Relaxed structures: B4N3P

In B4N3P, every P atom was replaced by As or Sb. Each began in the structure of B4N3P, and the atoms and the lattice relaxed within its symmetry.

B4N3Sb (Imm2), unstable to distortion according to a learned potential, relaxed in PBE+D3(BJ) (VASP):
{"group": "Imm2", "cell": {"a": 2.648, "b": 12.892, "c": 6.298}, "sites": [["B", "2a", 0, 0, 0.9409], ["B", "2b", 0, 0.5, 0.1099], ["B", "4d", 0, 0.2348, 0.0779], ["N", "2b", 0, 0.5, 0.338], ["N", "4d", 0, 0.259, 0.5753], ["Sb", "2a", 0, 0, 0.3047]]}
